Relaxed structures from a DFT study of Mg on As's site in As2Se3 (P21/c)

They can include metastable forms and reference structures, such as a clean host or a free molecule. Learned potentials proposed many of the starting structures, and made any amorphous part.

A periodic cell (As23MgSe36, charge -1), relaxed in r2SCAN+rVV10:
60
Lattice="0 9.9959 0 0.1042 0 12.0943 12.9675 0 0.0064" pbc="T T T"
As 3.757 6.748 0.148
As 12.41 6.762 0.104
As 8.144 6.755 0.166
Se 0.062 8.823 1.157
Se 4.435 8.812 1.16
Se 8.794 8.83 1.166
Se 6.188 2.009 1.489
Se 10.599 2.006 1.46
Se 2.035 2.051 1.462
Se 10.938 5.931 1.843
Se 6.615 5.943 1.887
Se 2.235 5.951 1.862
As 1.622 8.089 2.845
As 6.003 8.074 2.848
As 10.351 8.064 2.857
As 0.462 2.863 3.195
As 4.824 3.017 3.243
As 9.198 3.066 3.193
Se 12.965 0.727 4.145
Se 4.237 0.899 4.223
Se 8.922 0.942 4.421
Se 0.263 7.018 4.572
Se 4.617 7.045 4.578
Se 8.869 7.143 4.571
Se 10.665 4.077 4.694
Se 1.989 3.772 4.862
Se 6.484 3.763 4.863
Mg 11.281 1.875 5.717
As 2.667 1.748 5.909
As 7.163 1.752 5.952
As 6.016 8.247 6.2
As 10.339 8.193 6.202
As 1.65 8.263 6.166
Se 11.023 6.108 7.2
Se 2.331 6.199 7.198
Se 6.659 6.177 7.225
Se 4.112 2.986 7.477
Se 8.55 2.946 7.562
Se 12.737 2.89 7.595
Se 8.846 9.032 7.943
Se 0.144 9.08 7.898
Se 4.494 9.087 7.913
As 8.23 6.904 8.914
As 12.549 6.94 8.886
As 3.887 6.96 8.886
As 2.693 2.021 9.211
As 11.42 1.924 9.288
As 7.034 1.98 9.264
Se 10.762 4.035 10.291
Se 2.219 4.134 10.263
Se 6.46 4.098 10.26
Se 6.835 7.937 10.63
Se 2.486 7.975 10.611
Se 11.126 7.981 10.582
Se 4.297 1.207 10.869
Se 8.527 1.19 10.972
Se 13.044 1.221 10.964
As 4.904 3.238 11.97
As 9.262 3.231 12.01
As 0.713 3.273 11.992

A periodic cell (As23MgSe36, charge +1), relaxed in r2SCAN+rVV10 with forces of up to 0.12 eV/Å left:
60
Lattice="0 9.9959 0 0.1042 0 12.0943 12.9675 0 0.0064" pbc="T T T"
As 4.992 3.449 0.003
As 12.402 6.784 0.036
As 3.757 6.798 0.093
As 8.105 6.85 0.126
Se 2.387 1.86 0.931
Se 0.022 8.782 1.176
Se 4.44 8.82 1.173
Se 8.757 8.855 1.238
Se 10.554 2.032 1.457
Se 6.336 2.11 1.562
Se 10.861 5.887 1.702
Se 2.24 5.893 1.773
Se 6.603 5.935 1.83
As 10.329 7.944 2.841
As 1.651 8.002 2.795
As 5.972 8.024 2.858
As 4.907 3.046 3.31
As 9.452 3.104 3.299
As 0.255 2.728 3.351
Se 12.986 0.529 4.169
Se 4.334 0.896 4.232
Se 9.089 1.011 4.544
Se 8.897 6.875 4.529
Se 0.304 6.953 4.536
Se 11.403 3.861 4.557
Se 4.583 6.975 4.569
Se 1.935 3.682 4.844
Se 6.51 3.768 4.971
As 2.668 1.639 5.845
Mg 11.457 1.56 5.917
As 7.21 1.739 5.997
As 10.298 8.082 6.114
As 1.677 8.215 6.114
As 5.973 8.219 6.173
Se 10.979 6.099 7.227
Se 2.318 6.189 7.213
Se 6.606 6.19 7.27
Se 3.905 2.954 7.534
Se 8.554 2.973 7.614
Se 12.821 2.936 7.695
Se 8.837 9.039 7.832
Se 0.089 9.102 7.779
Se 4.45 9.12 7.874
As 3.865 7.021 8.892
As 8.187 6.984 8.916
As 12.546 7 8.86
As 2.138 2.223 9.04
As 7.099 1.992 9.325
As 11.319 1.993 9.375
Se 1.956 4.302 10.209
Se 6.51 4.134 10.261
Se 10.743 4.144 10.326
Se 11.121 8.044 10.547
Se 2.469 8.068 10.609
Se 6.805 8.061 10.609
Se 8.594 1.201 11.017
Se 12.888 1.239 11.035
Se 3.945 1.488 11.182
As 0.727 3.303 12.014
As 9.219 3.308 12.014

A periodic cell (As23MgSe36, net moment 1 μB), relaxed in r2SCAN+rVV10:
60
Lattice="0 9.9959 0 0.1042 0 12.0943 12.9675 0 0.0064" pbc="T T T"
As 12.386 6.805 0.034
As 3.737 6.806 0.111
As 8.082 6.824 0.126
Se 4.397 8.849 1.174
Se 12.966 8.822 1.178
Se 8.722 8.853 1.214
Se 10.611 2.013 1.426
Se 2.013 2.062 1.423
Se 6.232 2.047 1.534
Se 10.856 5.919 1.696
Se 2.204 5.939 1.794
Se 6.559 5.936 1.826
As 5.948 8.036 2.841
As 10.294 7.974 2.834
As 1.62 8.058 2.803
As 9.406 3.077 3.242
As 0.469 2.76 3.302
As 4.866 3.044 3.283
Se 12.986 0.636 4.193
Se 4.266 0.924 4.254
Se 9.114 0.997 4.548
Se 11.191 4.025 4.495
Se 8.864 6.921 4.527
Se 0.282 6.989 4.54
Se 4.566 6.986 4.558
Se 1.982 3.755 4.911
Se 6.546 3.758 4.885
Mg 11.383 1.81 5.837
As 2.711 1.732 5.96
As 7.217 1.752 5.977
As 10.294 8.083 6.132
As 1.651 8.23 6.141
As 5.975 8.21 6.155
Se 10.966 6.051 7.201
Se 2.298 6.189 7.223
Se 6.587 6.168 7.239
Se 4.132 2.99 7.525
Se 8.533 2.98 7.607
Se 12.743 2.934 7.669
Se 8.813 9.008 7.845
Se 0.079 9.074 7.816
Se 4.469 9.099 7.864
As 12.515 6.95 8.848
As 8.168 6.936 8.9
As 3.853 7.006 8.891
As 11.388 1.946 9.321
As 2.702 2.05 9.27
As 7.025 2.01 9.315
Se 6.475 4.142 10.296
Se 10.718 4.066 10.299
Se 2.21 4.17 10.295
Se 11.102 8.03 10.528
Se 6.79 8.022 10.593
Se 2.456 8.053 10.599
Se 4.316 1.243 10.932
Se 8.529 1.182 10.989
Se 12.996 1.233 10.998
As 0.677 3.309 11.991
As 4.944 3.288 12.019
As 9.225 3.251 12.007

A periodic cell (As23MgSe36, charge -1), relaxed in r2SCAN+rVV10:
60
Lattice="0 9.9959 0 0.1042 0 12.0943 12.9675 0 0.0064" pbc="T T T"
As 12.368 6.762 0.135
As 3.778 6.718 0.165
As 8.134 6.798 0.159
Se 0.121 8.806 1.198
Se 4.406 8.783 1.195
Se 8.759 8.88 1.171
Se 6.238 1.992 1.434
Se 2.033 2.02 1.473
Se 10.596 2.03 1.502
Se 2.234 5.882 1.856
Se 6.621 5.935 1.871
Se 10.864 5.969 1.886
As 1.635 7.995 2.879
As 5.994 8.042 2.864
As 10.32 8.102 2.862
As 0.639 3.039 3.157
As 4.786 2.997 3.173
As 9.121 3.012 3.164
Se 8.463 0.891 4.138
Se 12.981 0.915 4.125
Se 4.29 0.88 4.223
Se 0.23 6.973 4.597
Se 4.617 7.011 4.596
Se 8.919 7.043 4.576
Se 2.238 3.812 4.816
Se 6.359 3.817 4.845
Se 10.663 3.735 4.858
As 11.409 1.67 5.845
As 2.727 1.761 5.926
As 7.011 1.76 5.871
As 1.635 8.191 6.197
As 6.01 8.218 6.213
As 10.344 8.213 6.187
Se 6.727 6.179 7.249
Se 2.285 6.142 7.259
Se 10.944 6.157 7.26
Se 12.758 2.833 7.395
Se 8.493 2.977 7.451
Se 4.126 2.931 7.557
Se 4.48 9.032 7.922
Se 0.14 9.062 7.912
Se 8.819 9.114 7.88
As 3.875 6.907 8.911
As 8.267 7.003 8.937
As 12.494 6.96 8.943
As 7.17 1.968 9.211
As 2.649 1.933 9.259
Mg 11.296 2.214 9.381
Se 6.541 4.041 10.247
Se 2.112 4.058 10.234
Se 10.855 4.431 10.529
Se 2.496 7.937 10.639
Se 6.819 7.993 10.638
Se 11.133 8.07 10.64
Se 9.046 1.3 10.656
Se 12.969 1.102 10.942
Se 4.279 1.164 10.896
As 0.584 3.129 11.947
As 4.951 3.206 11.927
As 9.355 3.326 11.989

A periodic cell (As23MgSe36, charge +1), relaxed in r2SCAN+rVV10:
60
Lattice="0 9.9959 0 0.1042 0 12.0943 12.9675 0 0.0064" pbc="T T T"
As 0.774 3.578 0.071
As 12.553 6.764 0.137
As 3.884 6.858 0.117
As 8.218 6.767 0.16
Se 0.154 8.878 1.093
Se 8.902 8.817 1.18
Se 4.57 8.891 1.176
Se 2.036 2.072 1.479
Se 6.203 2.136 1.532
Se 10.422 2.053 1.566
Se 6.661 5.944 1.848
Se 2.384 6.027 1.848
Se 11.054 5.9 1.86
As 10.465 8.016 2.849
As 1.73 8.15 2.802
As 6.116 8.072 2.847
As 0.528 2.997 3.208
As 4.757 3.141 3.257
As 8.997 3.102 3.254
Se 0.062 0.809 4.043
Se 8.285 0.943 4.107
Se 4.221 0.987 4.234
Se 0.4 7.031 4.529
Se 9.069 6.953 4.558
Se 4.675 7.082 4.557
Se 10.681 3.62 4.89
Se 1.992 3.841 4.937
Se 6.301 3.894 4.966
As 11.255 1.417 5.638
As 6.878 1.748 5.875
As 2.657 1.78 5.949
As 10.586 8.022 6.147
As 1.748 8.236 6.202
As 6.084 8.291 6.155
Se 2.512 6.195 7.203
Se 6.811 6.276 7.231
Se 11.064 5.967 7.278
Se 8.376 2.953 7.543
Se 12.358 2.157 7.57
Se 4.074 3.002 7.57
Se 8.995 9.106 7.76
Se 4.589 9.149 7.88
Se 0.192 8.894 7.956
Mg 10.198 1.438 8.777
As 12.667 6.744 8.928
As 4.016 7.038 8.898
As 8.357 7.044 8.926
As 6.837 2.038 9.253
As 2.696 2.062 9.34
Se 2.253 4.235 10.284
Se 6.46 4.175 10.257
Se 11.032 3.633 10.371
Se 11.244 7.868 10.583
Se 6.929 7.998 10.63
Se 2.574 8.051 10.594
Se 8.512 1.14 10.872
Se 4.318 1.275 10.968
Se 12.524 1.92 11.018
As 9.211 3.178 12.014
As 4.927 3.358 12.003

A periodic cell (As23MgSe36, atomic moments summing to 0.7 μB), relaxed in r2SCAN+rVV10:
60
Lattice="0 9.9959 0 0.1042 0 12.0943 12.9675 0 0.0064" pbc="T T T"
As 12.335 6.801 0.114
As 3.742 6.74 0.155
As 8.096 6.786 0.154
Se 4.398 8.789 1.202
Se 8.7 8.853 1.198
Se 12.953 8.863 1.21
Se 6.283 2.009 1.446
Se 2.014 1.997 1.462
Se 10.647 2.027 1.503
Se 2.157 5.944 1.831
Se 6.573 5.919 1.862
Se 10.84 5.975 1.861
As 1.598 8.065 2.843
As 5.966 8.019 2.875
As 10.274 8.085 2.877
As 0.616 3.015 3.158
As 4.859 3.004 3.188
As 9.195 2.991 3.203
Se 13 0.888 4.146
Se 4.32 0.887 4.211
Se 8.54 0.869 4.165
Se 0.22 7.017 4.573
Se 4.565 6.998 4.601
Se 8.886 7.004 4.592
Se 2.206 3.807 4.815
Se 6.452 3.802 4.841
Se 10.723 3.721 4.911
As 11.438 1.633 5.876
As 7.08 1.74 5.892
As 2.779 1.766 5.912
As 1.629 8.206 6.195
As 5.973 8.204 6.205
As 10.306 8.199 6.185
Se 2.238 6.147 7.259
Se 6.671 6.169 7.259
Se 10.929 6.153 7.265
Se 12.786 2.771 7.466
Se 4.204 2.963 7.508
Se 8.541 2.981 7.481
Se 4.447 9.038 7.911
Se 0.114 9.078 7.905
Se 8.784 9.106 7.879
As 3.839 6.92 8.903
As 8.226 6.993 8.928
As 12.462 6.982 8.939
As 2.794 1.935 9.236
As 7.184 1.989 9.235
Mg 11.158 2.175 9.372
Se 2.167 4.035 10.237
Se 6.574 4.074 10.26
Se 10.886 4.405 10.522
Se 2.473 7.964 10.631
Se 6.789 7.987 10.636
Se 11.065 8.075 10.624
Se 9.005 1.293 10.738
Se 0.123 1.097 10.751
Se 4.385 1.164 10.891
As 0.62 3.126 11.913
As 4.992 3.223 11.937
As 9.386 3.352 12.02

A periodic cell (As23MgSe36, charge +2, atomic moments summing to 0.7 μB), relaxed in r2SCAN+rVV10:
60
Lattice="0 9.9959 0 0.1042 0 12.0943 12.9675 0 0.0064" pbc="T T T"
As 0.734 3.603 0.041
As 12.58 6.825 0.12
As 3.906 6.876 0.12
As 8.242 6.742 0.176
Se 0.172 8.934 1.08
Se 8.913 8.807 1.183
Se 4.611 8.906 1.175
Se 2.046 2.175 1.496
Se 6.187 2.18 1.531
Se 10.399 2.05 1.58
Se 2.372 6.056 1.829
Se 6.683 5.934 1.863
Se 11.112 5.936 1.856
As 10.511 8.05 2.832
As 1.77 8.194 2.766
As 6.133 8.065 2.853
As 0.53 3.071 3.22
As 8.975 3.077 3.288
As 4.761 3.192 3.262
Se 0.135 0.833 3.983
Se 8.218 0.919 4.084
Se 4.201 1.037 4.227
Se 0.43 7.102 4.519
Se 9.135 6.96 4.559
Se 4.676 7.075 4.551
Se 10.67 3.508 4.984
Se 1.967 3.893 4.976
Se 6.32 3.897 4.977
As 11.197 1.213 5.444
As 6.832 1.734 5.88
As 2.681 1.835 5.967
As 1.837 8.283 6.133
As 6.102 8.268 6.148
As 10.599 8.022 6.165
Se 6.791 6.24 7.229
Se 2.501 6.254 7.211
Se 11.158 5.992 7.301
Se 12.269 1.698 7.525
Se 8.346 2.891 7.573
Se 4.095 3.069 7.574
Se 8.962 9.037 7.761
Se 4.628 9.171 7.873
Se 0.344 8.994 7.98
Mg 10.041 1.31 8.86
As 8.345 6.973 8.927
As 4.045 7.072 8.9
As 12.664 6.845 8.969
As 6.75 2.03 9.276
As 2.696 2.111 9.329
Se 11.02 3.485 10.302
Se 6.445 4.188 10.259
Se 2.203 4.281 10.257
Se 6.945 7.954 10.633
Se 11.223 7.951 10.589
Se 2.623 8.094 10.6
Se 8.377 1.099 10.938
Se 4.268 1.316 10.993
Se 12.554 1.852 11.048
As 9.191 3.143 11.998
As 4.907 3.411 12.007

A periodic cell (As23MgSe36, charge +3), relaxed in r2SCAN+rVV10:
60
Lattice="0 9.9959 0 0.1042 0 12.0943 12.9675 0 0.0064" pbc="T T T"
As 8.184 6.753 0.143
As 3.857 6.866 0.094
As 12.701 6.771 0.23
Se 0.167 8.919 1.145
Se 4.526 8.91 1.139
Se 8.893 8.802 1.161
Se 10.576 2.139 1.402
Se 1.91 2.144 1.509
Se 6.196 2.133 1.505
Se 2.298 6.048 1.812
Se 6.629 5.974 1.839
Se 11.114 5.918 1.859
As 10.49 8.041 2.812
As 6.06 8.102 2.823
As 1.781 8.183 2.82
As 9.162 3.213 3.08
As 0.416 3.109 3.208
As 4.789 3.147 3.209
Se 12.723 0.912 4.049
Se 4.193 1.009 4.16
Se 8.813 1.009 4.206
Se 9.091 6.993 4.538
Se 0.407 7.1 4.535
Se 4.627 7.08 4.514
Se 6.48 3.86 4.817
Se 1.923 3.833 4.948
Se 10.658 3.845 4.887
As 10.94 1.534 5.527
As 2.734 1.808 5.93
As 7.026 1.831 5.893
As 10.607 8.069 6.109
As 1.79 8.328 6.14
As 6.03 8.279 6.122
Se 11.225 6.072 7.246
Se 6.69 6.22 7.163
Se 2.418 6.279 7.197
Se 8.419 2.948 7.538
Se 4.181 3.058 7.48
Se 8.925 8.991 7.757
Se 0.233 9.124 7.887
Se 4.575 9.168 7.858
As 8.259 6.9 8.848
As 12.814 6.956 8.863
As 3.988 7.065 8.882
Se 11.808 2.153 9.102
As 6.889 2.002 9.197
As 2.771 2.08 9.218
Mg 10.326 0.032 9.726
Se 10.76 4.022 10.101
Se 6.462 4.139 10.205
Se 2.194 4.208 10.208
Se 11.218 7.741 10.587
Se 6.941 7.988 10.584
Se 2.573 8.099 10.584
Se 4.281 1.277 10.926
Se 8.405 1.201 11.009
Se 0.121 1.278 10.957
As 9.257 3.286 11.876
As 0.706 3.395 11.948
As 4.939 3.351 11.945

A periodic cell (As23MgSe36, atomic moments summing to 0.7 μB), relaxed in r2SCAN+rVV10:
60
Lattice="0 9.9959 0 0.1042 0 12.0943 12.9675 0 0.0064" pbc="T T T"
As 3.753 6.755 0.15
As 12.365 6.775 0.12
As 8.11 6.785 0.163
Se 0.023 8.841 1.184
Se 4.411 8.797 1.212
Se 8.745 8.843 1.206
Se 2.001 1.986 1.444
Se 6.305 2.044 1.464
Se 10.635 2.037 1.504
Se 2.188 5.925 1.826
Se 6.579 5.92 1.862
Se 10.872 5.937 1.864
As 1.616 8.042 2.839
As 5.987 8.024 2.875
As 10.307 8.049 2.88
As 0.618 2.988 3.165
As 4.897 3.03 3.216
As 9.22 3.002 3.233
Se 0.051 0.846 4.123
Se 4.374 0.897 4.218
Se 8.542 0.873 4.162
Se 0.248 6.975 4.568
Se 4.599 7.001 4.607
Se 8.911 6.969 4.585
Se 2.192 3.776 4.838
Se 6.484 3.811 4.88
Se 10.77 3.671 4.952
As 11.446 1.547 5.861
As 2.811 1.735 5.911
As 7.111 1.738 5.914
As 1.645 8.18 6.186
As 6.011 8.206 6.207
As 10.341 8.151 6.181
Se 2.296 6.136 7.255
Se 10.928 6.108 7.282
Se 6.701 6.177 7.275
Se 12.764 2.64 7.516
Se 4.208 2.952 7.521
Se 8.577 2.969 7.531
Se 0.121 9.015 7.899
Se 4.482 9.047 7.91
Se 8.837 9.1 7.876
As 3.87 6.935 8.91
As 12.478 6.925 8.948
As 8.262 6.998 8.943
As 2.818 1.902 9.244
As 7.142 2.008 9.253
Mg 11.01 2.112 9.355
Se 2.146 3.996 10.231
Se 6.541 4.108 10.254
Se 10.864 4.367 10.488
Se 2.484 7.977 10.625
Se 6.824 8.006 10.645
Se 11.094 8.041 10.625
Se 13.011 1.092 10.726
Se 8.897 1.3 10.82
Se 4.41 1.171 10.919
As 0.588 3.104 11.9
As 4.991 3.242 11.956
As 9.373 3.385 12.036

A periodic cell (As47MgSe72, charge -1), relaxed in r2SCAN+rVV10:
120
Lattice="0.1042 9.9959 12.0943 -0.1042 9.9959 -12.0943 -12.9675 9.9959 -0.0064" pbc="T T T"
Se -2.465 12.058 -10.668
Se -6.441 15.933 -10.258
As -11.378 18.033 -9.264
As -3.898 13.053 -8.956
Se -4.517 10.915 -7.999
Se -0.081 10.917 -7.993
Se -12.777 17.018 -7.527
Se -8.424 17.026 -7.526
Se -6.628 13.828 -7.265
Se -2.327 13.77 -7.281
As -5.963 11.765 -6.251
As -1.628 11.717 -6.241
As -10.308 21.773 -6.211
As -2.704 8.247 -5.926
As -7.029 18.248 -5.92
As -11.386 18.262 -5.932
Se -2.078 6.198 -4.862
Se -10.705 16.217 -4.883
Se -6.357 16.206 -4.864
Se -2.092 16.209 -4.865
Se -0.286 12.897 -4.709
Se -4.507 12.99 -4.663
Se -8.84 12.978 -4.595
Se -8.938 22.972 -4.586
Se -4.241 9.111 -4.222
Se -12.889 19.094 -4.197
Se -8.548 19.102 -4.207
Se -4.241 19.14 -4.224
As -4.82 6.997 -3.199
As -0.485 6.967 -3.204
As -9.132 16.982 -3.211
As -4.785 17.02 -3.199
As -0.541 17.015 -3.183
As -10.258 11.981 -2.877
As -5.827 11.976 -2.896
As -10.397 21.963 -2.865
As -6.011 21.989 -2.871
Mg -1.763 12.266 -2.725
Se -2.233 4.117 -1.879
Se -10.829 14.108 -1.893
Se -6.444 14.061 -1.857
Se -10.934 24.073 -1.854
Se -2.266 14.476 -1.582
Se -6.234 8.01 -1.481
Se -1.892 7.965 -1.476
Se -10.538 17.985 -1.481
Se -6.215 18.01 -1.474
Se -1.897 18.127 -1.477
Se -3.976 11.287 -1.436
Se -0.062 1.233 -1.194
Se -0.077 11.117 -1.197
Se -8.683 11.186 -1.224
Se -8.776 21.187 -1.215
Se -4.425 21.216 -1.209
As -3.761 3.273 -0.17
As -8.007 13.219 -0.166
As -12.353 13.28 -0.172
As -8.142 23.24 -0.174
As -3.68 13.314 -0.097
As -12.468 23.12 -0.15
As -4.83 6.787 0.113
As -0.494 6.771 0.138
As -9.138 16.76 0.12
As -4.805 16.802 0.134
As -0.564 16.78 0.095
As -9.176 26.737 0.125
Se -4.171 8.848 1.14
Se -8.522 8.8 1.167
Se -12.777 18.814 1.171
Se -8.505 18.81 1.178
Se -4.188 18.858 1.192
Se -12.842 28.817 1.17
Se -10.957 12.045 1.404
Se -6.648 11.969 1.436
Se -6.722 22.032 1.429
Se -2.297 12.017 1.498
Se -10.953 22.014 1.5
Se -2.027 5.947 1.85
Se -10.647 15.898 1.837
Se -6.326 15.924 1.839
Se -2.059 15.956 1.843
Se -10.707 25.903 1.831
As -6.933 8.052 2.835
As -2.612 8.074 2.828
As -6.931 18.033 2.845
As -2.6 18.076 2.849
As -11.252 18.008 2.859
As -12.357 13.043 3.147
As -8.063 12.999 3.159
As -3.742 13.015 3.186
As -12.36 23.025 3.182
As -8.114 23.033 3.167
Se -8.648 10.896 4.183
Se -4.337 10.906 4.203
Se 0 10.922 4.213
Se -8.646 20.907 4.187
Se -4.013 7.051 4.555
Se -12.676 16.996 4.568
Se -8.328 17.005 4.57
Se -4 17.034 4.569
Se -10.735 13.817 4.769
Se -6.506 13.811 4.829
Se -2.192 13.807 4.868
Se -10.805 23.812 4.873
As -5.871 11.769 5.901
As -1.524 11.765 5.916
As -10.156 21.759 5.907
As -2.619 8.265 6.165
As -11.271 18.215 6.163
As -6.948 18.242 6.171
Se -10.651 16.167 7.233
Se -6.275 16.198 7.22
Se -4.486 13.001 7.506
Se -0.127 12.999 7.512
Se -12.777 19.103 7.87
Se -8.475 19.067 7.887
As -9.065 16.945 8.888
As -1.538 11.989 9.231
Se -6.494 14.109 10.221
Se -10.452 17.978 10.614

A periodic cell (As47MgSe72, charge +1), relaxed in r2SCAN+rVV10:
120
Lattice="0.1042 9.9959 12.0943 -0.1042 9.9959 -12.0943 -12.9675 9.9959 -0.0064" pbc="T T T"
Se -2.613 12.002 -10.643
Se -6.446 15.903 -10.264
As -11.353 17.994 -9.252
As -4.044 13.03 -8.953
Se -0.184 10.812 -8.062
Se -4.742 10.886 -8.044
Se -12.748 16.939 -7.539
Se -8.433 16.995 -7.529
Se -2.462 13.657 -7.246
Se -6.77 13.802 -7.22
As -1.871 11.486 -6.418
As -6.167 11.686 -6.276
As -10.521 21.71 -6.163
As -2.578 8.125 -5.986
As -11.369 18.168 -5.913
As -7.049 18.217 -5.911
Se -2.099 6.084 -4.851
Se -2.013 16.045 -4.86
Se -10.678 16.121 -4.88
Se -6.424 16.154 -4.871
Se -8.983 12.949 -4.563
Se -4.774 12.955 -4.571
Se -0.741 12.271 -4.515
Se -9.115 22.925 -4.542
Se -4.163 9.156 -4.346
Se -12.908 18.942 -4.187
Se -4.19 18.98 -4.179
Se -8.574 19.059 -4.202
Mg -2.902 11.502 -3.337
As -0.487 6.822 -3.191
As -4.741 7.061 -3.183
As -9.138 16.941 -3.2
As -4.843 16.886 -3.194
As -0.456 16.895 -3.204
As -10.394 11.93 -2.838
As -6.281 11.984 -2.837
As -6.121 21.943 -2.838
As -10.48 21.994 -2.765
Se -2.359 4.038 -1.873
Se -10.985 14.059 -1.884
Se -6.713 14.105 -1.823
Se -10.905 24.157 -1.777
Se -2.112 13.652 -1.653
Se -1.883 7.933 -1.503
Se -6.21 7.986 -1.482
Se -6.221 17.916 -1.47
Se -1.897 17.887 -1.496
Se -10.568 17.953 -1.492
Se -0.178 1.165 -1.153
Se -4.579 11.121 -1.233
Se -8.86 21.191 -1.154
Se -4.565 21.15 -1.167
Se -8.807 11.185 -1.15
Se -0.648 11.882 -1.095
As -3.892 3.222 -0.159
As -12.494 13.234 -0.151
As -8.24 13.257 -0.083
As -8.178 23.249 -0.131
As -3.922 13.146 -0.027
As -4.81 6.745 0.13
As -0.507 6.74 0.131
As -9.179 16.737 0.121
As -4.826 16.692 0.134
As -0.474 16.714 0.113
As -12.267 23.489 0.115
As -9.108 26.756 0.116
Se -4.15 18.749 1.15
Se -12.865 18.835 1.102
Se -8.486 8.814 1.181
Se -4.158 8.792 1.186
Se -8.47 18.783 1.153
Se -12.802 28.761 1.159
Se -11.071 12.048 1.448
Se -6.843 12.051 1.54
Se -11.037 21.943 1.511
Se -6.791 22.008 1.469
Se -2.585 11.986 1.583
Se -2.015 5.883 1.848
Se -10.704 15.942 1.847
Se -1.985 15.857 1.83
Se -10.6 25.884 1.846
Se -6.345 15.858 1.857
As -6.921 17.983 2.833
As -2.563 17.981 2.809
As -11.288 18.076 2.804
As -6.919 8.018 2.851
As -2.603 7.987 2.866
As -12.536 12.995 3.172
As -12.5 22.927 3.243
As -8.212 23.019 3.178
As -3.983 13.009 3.318
As -8.26 13.053 3.284
Se -0.124 10.817 4.23
Se -8.845 10.914 4.234
Se -8.754 20.889 4.191
Se -4.551 10.871 4.259
Se -12.647 17.01 4.538
Se -3.954 16.961 4.547
Se -4.009 6.941 4.575
Se -8.338 16.994 4.569
Se -2.304 13.732 4.905
Se -11.051 13.78 4.915
Se -10.958 23.746 4.909
Se -6.688 13.792 4.972
As -1.658 11.673 5.937
As -10.264 21.693 5.931
As -6.041 11.716 5.986
As -6.942 18.242 6.144
As -2.587 8.105 6.196
As -11.264 18.222 6.162
Se -10.58 16.168 7.199
Se -6.171 16.24 7.221
Se -4.585 12.927 7.542
Se -0.253 12.891 7.53
Se -12.785 19.028 7.892
Se -8.441 19.077 7.876
As -9.019 16.957 8.875
As -1.659 11.901 9.268
Se -6.581 14.081 10.224
Se -10.418 17.97 10.604

A periodic cell (As47MgSe72, charge +3), relaxed in r2SCAN+rVV10:
120
Lattice="0.1042 9.9959 12.0943 -0.1042 9.9959 -12.0943 -12.9675 9.9959 -0.0064" pbc="T T T"
Se -2.538 12.048 -10.655
Se -6.424 15.866 -10.24
As -11.301 18.009 -9.275
As -3.927 13.126 -8.986
Se -0.402 10.822 -8.027
Se -4.271 10.946 -7.809
Se -12.71 16.983 -7.542
Se -8.416 16.993 -7.518
Se -6.614 13.796 -7.247
Se -2.419 13.805 -7.184
As -2.136 11.506 -6.52
As -6.069 11.788 -6.134
As -10.377 21.721 -6.126
As -2.529 8.106 -5.969
As -11.319 18.218 -5.949
As -7.013 18.205 -5.908
Se -1.937 6.082 -4.878
Se -6.392 16.145 -4.86
Se -10.726 16.175 -4.865
Se -1.958 16.092 -4.825
Se -8.939 12.954 -4.564
Se -8.934 22.982 -4.593
Se -4.699 12.931 -4.492
Se -4.186 9.026 -4.295
Se -4.162 18.989 -4.187
Se -12.854 19.054 -4.186
Se -8.542 19.063 -4.207
As -4.793 6.894 -3.226
As -0.343 6.889 -3.233
As -4.806 16.895 -3.19
As -9.124 16.955 -3.2
As -0.405 16.951 -3.172
Se -1.306 12.204 -2.925
As -6.025 21.906 -2.871
As -10.386 11.947 -2.843
As -6.233 11.967 -2.833
As -10.299 21.994 -2.845
Mg -2.734 10.048 -2.338
Se -2.301 4.049 -1.91
Se -2.387 14.018 -1.852
Se -10.961 14.07 -1.851
Se -6.692 14.082 -1.81
Se -10.88 24.112 -1.836
Se -1.896 7.74 -1.484
Se -6.141 7.93 -1.476
Se -6.196 17.933 -1.47
Se -1.861 17.918 -1.469
Se -10.524 17.983 -1.476
Se -0.143 1.168 -1.164
Se -4.467 21.147 -1.177
Se -8.767 21.173 -1.169
Se -8.837 11.183 -1.133
Se -0.044 11.23 -1.116
Se -4.702 11.146 -1.045
As -3.838 3.25 -0.206
As -12.499 13.232 -0.14
As -3.841 13.191 -0.073
As -8.234 13.253 -0.085
As -8.07 23.225 -0.134
As -12.334 23.309 -0.071
As -9.151 16.742 0.129
As -4.801 16.726 0.144
As -0.445 16.71 0.121
As -9.094 26.731 0.124
As -4.778 6.679 0.16
As -0.326 6.725 0.25
Se -12.765 28.763 1.146
Se -4.109 8.731 1.2
Se -8.432 8.791 1.172
Se -8.476 18.787 1.171
Se -4.125 18.776 1.176
Se -12.826 18.853 1.193
Se -11.118 12.048 1.522
Se -2.415 11.996 1.485
Se -6.84 12.052 1.538
Se -11.017 21.993 1.493
Se -6.691 21.963 1.481
Se -10.731 15.946 1.836
Se -1.95 15.861 1.844
Se -1.891 5.876 1.899
Se -6.314 15.89 1.872
Se -10.595 25.881 1.852
As -2.524 17.987 2.807
As -6.891 7.994 2.859
As -2.534 7.985 2.892
As -6.92 18.004 2.85
As -11.214 18.078 2.868
As -12.59 13.011 3.218
As -3.849 12.984 3.223
As -12.444 23.006 3.227
As -8.113 22.988 3.186
As -8.211 13.072 3.269
Se -8.817 10.927 4.204
Se -4.423 10.854 4.184
Se -0.059 10.879 4.19
Se -8.684 20.879 4.199
Se -3.946 6.93 4.581
Se -12.603 17.032 4.58
Se -8.346 16.986 4.561
Se -3.907 16.98 4.57
Se -2.251 13.749 4.868
Se -6.559 13.772 4.891
Se -10.856 23.774 4.879
Se -11.108 13.742 4.98
As -5.928 11.698 5.91
As -1.598 11.692 5.906
As -10.219 21.712 5.913
As -6.957 18.222 6.145
As -2.542 8.132 6.202
As -11.217 18.255 6.197
Se -10.556 16.186 7.211
Se -6.243 16.175 7.182
Se -4.51 12.913 7.502
Se -0.199 12.913 7.509
Se -12.746 19.075 7.909
Se -8.41 19.069 7.901
As -8.997 16.949 8.898
As -1.609 11.905 9.234
Se -6.492 14.044 10.21
Se -10.393 17.965 10.623
